Relaxed structures: IrRhCo2

One point defect at a time was put into IrRhCo2: Co vacancy (site 2 of 2); Ir vacancy; Co-on-Ir antisite. The perfect cell has 36 atoms. Its lattice was held, and the atoms relaxed.

A neutral Co vacancy (site 2 of 2) in IrRhCo2 (I-4m2), 36-atom cell, spin-polarized, relaxed in r2SCAN:
{"group": "I-4m2", "cell": {"a": 11.078, "c": 7.385}, "sites": [["Co", "2d", 0, 0.5, 0.75], ["Co", "8g", 0.1689, 0.1689, 0], ["Co", "8h", 0.1677, 0.3323, 0.25], ["Co", "8i", 0, 0.1676, 0.7483], ["Co", "8i", 0, 0.3324, 0.4983], ["Ir", "2a", 0, 0, 0], ["Ir", "8g", 0.1667, 0.1667, 0.5], ["Ir", "8i", 0, 0.3313, 0.0032], ["Rh", "2c", 0, 0.5, 0.25], ["Rh", "8h", 0.1659, 0.3341, 0.75], ["Rh", "8i", 0, 0.1626, 0.2543]]}

A neutral Co vacancy (site 2 of 2) in IrRhCo2 (I-4m2), 36-atom cell, spin-polarized, relaxed in PBEsol:
{"group": "I-4m2", "cell": {"a": 10.833, "c": 7.38}, "sites": [["Co", "2d", 0, 0.5, 0.75], ["Co", "8g", 0.1686, 0.1686, 0], ["Co", "8h", 0.1667, 0.3333, 0.25], ["Co", "8i", 0, 0.1666, 0.7498], ["Co", "8i", 0, 0.3321, 0.4995], ["Ir", "2a", 0, 0, 0], ["Ir", "8g", 0.1655, 0.1655, 0.5], ["Ir", "8i", 0, 0.332, 0.0011], ["Rh", "2c", 0, 0.5, 0.25], ["Rh", "8h", 0.1664, 0.3336, 0.75], ["Rh", "8i", 0, 0.1639, 0.2527]]}

A neutral Ir vacancy in IrRhCo2 (I-4m2), 36-atom cell, spin-polarized, relaxed in r2SCAN:
{"group": "I-4m2", "cell": {"a": 11.078, "c": 7.385}, "sites": [["Co", "2a", 0, 0, 0], ["Co", "2c", 0, 0.5, 0.25], ["Co", "8g", 0.1669, 0.1669, 0.5], ["Co", "8h", 0.1673, 0.3327, 0.75], ["Co", "8i", 0, 0.1681, 0.2509], ["Co", "8i", 0, 0.3307, 0.9933], ["Ir", "8g", 0.1655, 0.1655, 0], ["Ir", "8i", 0, 0.3317, 0.5012], ["Rh", "2d", 0, 0.5, 0.75], ["Rh", "8h", 0.1663, 0.3337, 0.25], ["Rh", "8i", 0, 0.1558, 0.7386]]}

A neutral Ir vacancy in IrRhCo2 (I-4m2), 36-atom cell, spin-polarized, relaxed in PBEsol:
{"group": "I-4m2", "cell": {"a": 10.833, "c": 7.38}, "sites": [["Co", "2a", 0, 0, 0], ["Co", "2c", 0, 0.5, 0.25], ["Co", "8g", 0.1653, 0.1653, 0.5], ["Co", "8h", 0.1671, 0.3329, 0.75], ["Co", "8i", 0, 0.1666, 0.2507], ["Co", "8i", 0, 0.3316, 0.9977], ["Ir", "8g", 0.1664, 0.8336, 0], ["Ir", "8i", 0, 0.3311, 0.5009], ["Rh", "2d", 0, 0.5, 0.75], ["Rh", "8h", 0.1666, 0.3334, 0.25], ["Rh", "8i", 0, 0.1622, 0.7443]]}

A neutral Co-on-Ir antisite in IrRhCo2 (I-4m2), 36-atom cell, spin-polarized, relaxed in r2SCAN:
{"group": "I-4m2", "cell": {"a": 11.078, "c": 7.385}, "sites": [["Co", "2a", 0, 0, 0], ["Co", "2b", 0, 0, 0.5], ["Co", "2c", 0, 0.5, 0.25], ["Co", "8g", 0.1655, 0.1655, 0.5], ["Co", "8h", 0.1667, 0.3333, 0.75], ["Co", "8i", 0, 0.1658, 0.2533], ["Co", "8i", 0, 0.3327, 0.9984], ["Ir", "8g", 0.1663, 0.1663, 0], ["Ir", "8i", 0, 0.333, 0.5], ["Rh", "2d", 0, 0.5, 0.75], ["Rh", "8h", 0.1669, 0.3331, 0.25], ["Rh", "8i", 0, 0.1625, 0.7451]]}

A neutral Co-on-Ir antisite in IrRhCo2 (I-4m2), 36-atom cell, spin-polarized, relaxed in PBEsol:
{"group": "I-4m2", "cell": {"a": 10.833, "c": 7.38}, "sites": [["Co", "2a", 0, 0, 0], ["Co", "2b", 0, 0, 0.5], ["Co", "2c", 0, 0.5, 0.25], ["Co", "8g", 0.165, 0.835, 0.5], ["Co", "8h", 0.167, 0.333, 0.75], ["Co", "8i", 0, 0.1657, 0.2526], ["Co", "8i", 0, 0.3329, 0.9997], ["Ir", "8g", 0.1661, 0.1661, 0], ["Ir", "8i", 0, 0.3325, 0.5005], ["Rh", "2d", 0, 0.5, 0.75], ["Rh", "8h", 0.1669, 0.6669, 0.25], ["Rh", "8i", 0, 0.165, 0.7471]]}
